Relaxed structures: Na9Ga4

Hydrostatic pressure was applied to Na9Ga4. The atoms and the lattice relaxed at each pressure.

Na9Ga4 (Cmcm), at 1 GPa, relaxed in r2SCAN:
{"group": "Cmcm", "cell": {"a": 5.251, "b": 9.099, "c": 26.669}, "sites": [["Ga", "8f", 0, 0.1676, 0.7055], ["Ga", "8f", 0, 0.4998, 0.0463], ["Na", "4c", 0, 0.1657, 0.25], ["Na", "8f", 0, 0.1658, 0.1342], ["Na", "8f", 0, 0.1665, 0.0177], ["Na", "8f", 0, 0.1672, 0.5944], ["Na", "8f", 0, 0.4991, 0.1834]]}

Na9Ga4 (Cmcm), at 1 GPa, relaxed in PBEsol:
{"group": "Cmcm", "cell": {"a": 5.236, "b": 9.073, "c": 26.716}, "sites": [["Ga", "8f", 0, 0.1676, 0.705], ["Ga", "8f", 0, 0.4998, 0.0469], ["Na", "4c", 0, 0.1657, 0.25], ["Na", "8f", 0, 0.1659, 0.1347], ["Na", "8f", 0, 0.1665, 0.0184], ["Na", "8f", 0, 0.1672, 0.5943], ["Na", "8f", 0, 0.4991, 0.1832]]}

Na9Ga4 (Cmcm), at 2 GPa, relaxed in r2SCAN:
{"group": "Cmcm", "cell": {"a": 5.179, "b": 8.974, "c": 26.253}, "sites": [["Ga", "8f", 0, 0.1675, 0.705], ["Ga", "8f", 0, 0.4998, 0.047], ["Na", "4c", 0, 0.1658, 0.25], ["Na", "8f", 0, 0.1659, 0.1339], ["Na", "8f", 0, 0.1666, 0.0175], ["Na", "8f", 0, 0.1672, 0.594], ["Na", "8f", 0, 0.4992, 0.1829]]}

Na9Ga4 (Cmcm), at 2 GPa, relaxed in PBEsol:
{"group": "Cmcm", "cell": {"a": 5.161, "b": 8.943, "c": 26.284}, "sites": [["Ga", "8f", 0, 0.1675, 0.7045], ["Ga", "8f", 0, 0.4998, 0.0476], ["Na", "4c", 0, 0.1658, 0.25], ["Na", "8f", 0, 0.1659, 0.1344], ["Na", "8f", 0, 0.1666, 0.0183], ["Na", "8f", 0, 0.1672, 0.5938], ["Na", "8f", 0, 0.4992, 0.1828]]}

Na9Ga4 (Cmcm), at 3 GPa, relaxed in r2SCAN:
{"group": "Cmcm", "cell": {"a": 5.119, "b": 8.869, "c": 25.907}, "sites": [["Ga", "8f", 0, 0.1672, 0.7047], ["Ga", "8f", 0, 0.4999, 0.0476], ["Na", "4c", 0, 0.1661, 0.25], ["Na", "8f", 0, 0.1662, 0.1336], ["Na", "8f", 0, 0.1666, 0.0175], ["Na", "8f", 0, 0.167, 0.5936], ["Na", "8f", 0, 0.4995, 0.1826]]}

Na9Ga4 (Cmcm), at 3 GPa, relaxed in PBEsol:
{"group": "Cmcm", "cell": {"a": 5.099, "b": 8.833, "c": 25.928}, "sites": [["Ga", "8f", 0, 0.1673, 0.7042], ["Ga", "8f", 0, 0.4999, 0.0481], ["Na", "4c", 0, 0.166, 0.25], ["Na", "8f", 0, 0.1662, 0.1341], ["Na", "8f", 0, 0.1666, 0.0182], ["Na", "8f", 0, 0.167, 0.5934], ["Na", "8f", 0, 0.4994, 0.1825]]}
